Relaxed structures: GeClF3

In GeClF3 at 3 GPa, every Cl atom was replaced by Br or I. Each began in the structure of GeClF3, and the atoms and the lattice relaxed at 3 GPa within its symmetry.

GeClF3 (Cmc21), at 3 GPa, relaxed in HSE06+D3 (VASP):
{"group": "Cmc2_1", "cell": {"a": 6.982, "b": 9.963, "c": 4.657}, "sites": [["Cl", "4a", 0, 0.1166, 0.374], ["F", "4a", 0, 0.3335, 0.8584], ["F", "8b", 0.196, 0.3972, 0.3737], ["Ge", "4a", 0, 0.3141, 0.4948]]}

GeClF3 (Cmc21), at 3 GPa, relaxed in LDA (GPAW):
{"group": "Cmc2_1", "cell": {"a": 6.701, "b": 9.713, "c": 4.45}, "sites": [["Cl", "4a", 0, 0.1136, 0.3671], ["F", "4a", 0, 0.3374, 0.878], ["F", "8b", 0.2065, 0.4036, 0.368], ["Ge", "4a", 0, 0.3172, 0.4933]]}

GeClF3 (Cmc21), at 3 GPa, relaxed in r2SCAN+rVV10 (VASP):
{"group": "Cmc2_1", "cell": {"a": 6.792, "b": 9.875, "c": 4.546}, "sites": [["Cl", "4a", 0, 0.1181, 0.3689], ["F", "4a", 0, 0.3374, 0.8723], ["F", "8b", 0.2039, 0.4037, 0.3695], ["Ge", "4a", 0, 0.3183, 0.4942]]}

GeClF3 (Cmc21), at 3 GPa, relaxed in optB88-vdW (CP2K):
{"group": "Cmc2_1", "cell": {"a": 6.812, "b": 9.925, "c": 4.679}, "sites": [["Cl", "4a", 0, 0.1163, 0.3721], ["F", "4a", 0, 0.3378, 0.8651], ["F", "8b", 0.2037, 0.4004, 0.3696], ["Ge", "4a", 0, 0.3175, 0.498]]}

GeBrF3 (Cmc21), at 3 GPa, relaxed in HSE06+D3 (VASP):
{"group": "Cmc2_1", "cell": {"a": 7.128, "b": 10.454, "c": 4.686}, "sites": [["Br", "4a", 0, 0.1217, 0.3691], ["F", "4a", 0, 0.3413, 0.8578], ["F", "8b", 0.191, 0.4054, 0.3761], ["Ge", "4a", 0, 0.3241, 0.4953]]}

GeBrF3 (Cmc21), at 3 GPa, relaxed in rVV10 (VASP):
{"group": "Cmc2_1", "cell": {"a": 6.972, "b": 10.443, "c": 4.633}, "sites": [["Br", "4a", 0, 0.1198, 0.3643], ["F", "4a", 0, 0.3441, 0.8719], ["F", "8b", 0.1997, 0.4109, 0.3717], ["Ge", "4a", 0, 0.3265, 0.4949]]}

GeBrF3 (Cmc21), at 3 GPa, relaxed in r2SCAN+D3(BJ) (our DFT code):
{"group": "Cmc2_1", "cell": {"a": 7.0, "b": 10.412, "c": 4.599}, "sites": [["Br", "4a", 0, 0.1257, 0.3672], ["F", "4a", 0, 0.3458, 0.8652], ["F", "8b", 0.194, 0.4114, 0.3734], ["Ge", "4a", 0, 0.3296, 0.4953]]}

GeBrF3 (Cmc21), at 3 GPa, relaxed in LDA (GPAW):
{"group": "Cmc2_1", "cell": {"a": 6.87, "b": 10.186, "c": 4.462}, "sites": [["Br", "4a", 0, 0.1191, 0.3631], ["F", "4a", 0, 0.3452, 0.8783], ["F", "8b", 0.2, 0.4129, 0.37], ["Ge", "4a", 0, 0.3278, 0.4931]]}

GeBrF3 (Cmc21), at 3 GPa, relaxed in r2SCAN+rVV10 (VASP):
{"group": "Cmc2_1", "cell": {"a": 6.945, "b": 10.392, "c": 4.559}, "sites": [["Br", "4a", 0, 0.1253, 0.3656], ["F", "4a", 0, 0.3462, 0.8721], ["F", "8b", 0.1979, 0.4137, 0.3715], ["Ge", "4a", 0, 0.3299, 0.4937]]}

GeBrF3 (Cmc21), at 3 GPa, relaxed in optB88-vdW (CP2K):
{"group": "Cmc2_1", "cell": {"a": 6.989, "b": 10.421, "c": 4.695}, "sites": [["Br", "4a", 0, 0.1218, 0.3665], ["F", "4a", 0, 0.3426, 0.8662], ["F", "8b", 0.1963, 0.4106, 0.3718], ["Ge", "4a", 0, 0.3279, 0.4982]]}

GeIF3 (Cmc21), at 3 GPa, relaxed in HSE06+D3 (VASP):
{"group": "Cmc2_1", "cell": {"a": 7.395, "b": 11.178, "c": 4.684}, "sites": [["F", "4a", 0, 0.3535, 0.8591], ["F", "8b", 0.1831, 0.4156, 0.3783], ["Ge", "4a", 0, 0.337, 0.4951], ["I", "4a", 0, 0.1287, 0.3636]]}

GeIF3 (Cmc21), at 3 GPa, relaxed in rVV10 (VASP):
{"group": "Cmc2_1", "cell": {"a": 7.239, "b": 11.184, "c": 4.626}, "sites": [["F", "4a", 0, 0.355, 0.8739], ["F", "8b", 0.191, 0.4219, 0.3742], ["Ge", "4a", 0, 0.3392, 0.494], ["I", "4a", 0, 0.1268, 0.3581]]}

GeIF3 (Cmc21), at 3 GPa, relaxed in r2SCAN+D3(BJ) (our DFT code):
{"group": "Cmc2_1", "cell": {"a": 7.27, "b": 11.2, "c": 4.585}, "sites": [["F", "4a", 0, 0.359, 0.8669], ["F", "8b", 0.1856, 0.4222, 0.3753], ["Ge", "4a", 0, 0.3432, 0.4946], ["I", "4a", 0, 0.1344, 0.3625]]}

GeIF3 (Cmc21), at 3 GPa, relaxed in LDA (GPAW):
{"group": "Cmc2_1", "cell": {"a": 7.14, "b": 10.898, "c": 4.453}, "sites": [["F", "4a", 0, 0.3559, 0.8806], ["F", "8b", 0.1908, 0.4234, 0.3725], ["Ge", "4a", 0, 0.3402, 0.4927], ["I", "4a", 0, 0.1256, 0.3563]]}

GeIF3 (Cmc21), at 3 GPa, relaxed in r2SCAN+rVV10 (VASP):
{"group": "Cmc2_1", "cell": {"a": 7.195, "b": 11.198, "c": 4.544}, "sites": [["F", "4a", 0, 0.3592, 0.8735], ["F", "8b", 0.1896, 0.425, 0.3737], ["Ge", "4a", 0, 0.3438, 0.4925], ["I", "4a", 0, 0.1349, 0.3611]]}

GeIF3 (Cmc21), at 3 GPa, relaxed in optB88-vdW (CP2K):
{"group": "Cmc2_1", "cell": {"a": 7.223, "b": 11.185, "c": 4.711}, "sites": [["F", "4a", 0, 0.3563, 0.8659], ["F", "8b", 0.1904, 0.4204, 0.3756], ["Ge", "4a", 0, 0.3415, 0.4979], ["I", "4a", 0, 0.13, 0.3595]]}
